Tetragonal Ga2Al4P3Bi3 from first principles

This crystal was derived from Ga2Al4P3Sb3 (P-4m2; itself made from AlSb by substitution) by replacing Sb by Bi.

We optimised the atoms and lattice with plane-wave r2SCAN in our DFT code, keeping the symmetry. We then ran the hybrid HSE06 (VASP) on the result.

Computing times, on virtual CPUs of a shared AMD EPYC server
Method | k-points | One run
r2SCAN (our DFT code) | 6×6×2 | 66 s on 1 CPU
r2SCAN+D4 (VASP) | 6×6×2 | not given
M06-2X (VASP) | 3×3×1 | not given
HSE06 (VASP) | 3×3×1 | not given
One run is the wall time to compute the 12-atom cell from scratch, at fixed geometry with those k-points, plus any analysis of its bands, orbitals and charges, which differs between methods.

Spin-orbit coupling is left out of the properties listed below, though the crystal holds Bi. The formation energy's elemental references include orthorhombic P. For the thermal conductivity, force constants were fitted to randomly displaced supercells, with k-meshes of their own, for the phonons' Boltzmann equation with three-phonon, four-phonon and isotope scattering. The crystal is perfect, ordered and at its 0 K volume, and conduction and scattering by electrons are left out. With r2SCAN or PBEsol, half of about 90 measured crystals came within a fifth and nine in ten within a factor of 2, not counting the softest and most anharmonic, for which no value is given. Where a gap was too narrow for Born charges, long-range dipole forces are left out, which in tests changed a value by up to about 10%. A random alloy can conduct several times less than an ordered one, and tens of times less if its masses differ widely. A learned potential lacks long-range dipole forces, and is typically 10 to 25% from DFT.

The crystal is tetragonal (P-4m2). Its primitive cell in extended XYZ format, in Å:
12
Lattice="4.1612 0 0 0 4.1612 0 0 0 17.7967" pbc="T T T"
Al 2.081 0 4.646
Al 0 2.081 7.213
Al 2.081 0 10.584
Al 0 2.081 13.151
P 2.081 2.081 0
P 2.081 2.081 5.929
P 2.081 2.081 11.867
Ga 2.081 0 16.514
Ga 0 2.081 1.283
Bi 0 0 2.957
Bi 0 0 8.898
Bi 0 0 14.84

At 0 K, r2SCAN finds no imaginary vibration at the zone centre.

Property | Method and value
Band gap (eV) | r2SCAN gives 0.25, HSE06 gives 0.56
Formation energy (eV/atom) | r2SCAN gives −0.219
Volume per atom (Å³) | r2SCAN gives 25.68
Mean lattice thermal conductivity at 300 K (W/(m K)) | r2SCAN gives 15.3

The r2SCAN gap is so narrow that the bands may be crossed or inverted. M06-2X typically makes a semiconductor's gap 2.3 eV too wide. The hybrid M06-2X in the program VASP disagrees on the band gap, giving 2.67 eV. SOGGA in the program VASP disagrees on the formation energy, giving −0.036 eV/atom.